Computed properties of PtPdNi2SiGe3 (Pm)

This crystal was derived from PtPdNi2Si4 (Pm; itself made from NiSi by substitution) by replacing 75% of the Si by Ge in an ordered pattern.

How was it computed?
The geometry is from PBEsol (VASP, 500 eV cutoff) under symmetry constraints. Values from the machine-learned potential PET-OMat-S follow a separate relaxation.

Computing times, on virtual CPUs of a shared server
Method | k-points | One run
PBEsol (VASP) | 7×11×6 | 2.1 min on 4 CPUs
SCAN (VASP) | 7×11×6 | 6.9 min on 8 CPUs
PET-OMat-S | n/a | under 1 s on 1 CPU
One run is the wall time to compute the 8-atom cell from scratch, at fixed geometry with those k-points, plus any analysis of its bands, orbitals and charges, which differs between methods.

The density of states is a broadened average over interpolated bands, and can be 20% or more from the value at the Fermi level itself. The properties listed below are for a state with no moment on Ni.

Where are the atoms?
The crystal is monoclinic, Pm (No. 6), with a = 5.483 Å, b = 3.497 Å, c = 5.940 Å, β = 90.2°. Its sites are Si 1b (0.815, 1/2, 0.601); Ge 1a (0.181, 0, 0.439), 1b (0.310, 1/2, 0.889), 1a (0.679, 0, 0.067); Ni 1a (0.520, 0, 0.692), 1a (0.996, 0, 0.800); Pd 1b (0.502, 1/2, 0.326); Pt 1b (0.998, 1/2, 0.187).

What does the calculation predict?
Property | PBEsol | PET-OMat-S
Formation energy (eV/atom) | −0.479 | −0.398
Volume per atom (Å³) | 14.24 | 14.82
Bulk modulus (GPa) | n/a | 136
Density of states within 0.4 eV of E_F (states/eV per atom) | 0.28 | n/a

It has no band gap in PBEsol. Local-orbital BLYP in the program SIESTA disagrees on the formation energy, giving −0.244 eV/atom.

What is known of its stability?
At 0 K, PET-OMat-S finds no imaginary vibration in a supercell of 16 atoms. Its PBEsol energy of mixing from PtPdNi2Si4 and PtPdNi2Ge4 in the Pm structure is +11 meV/atom.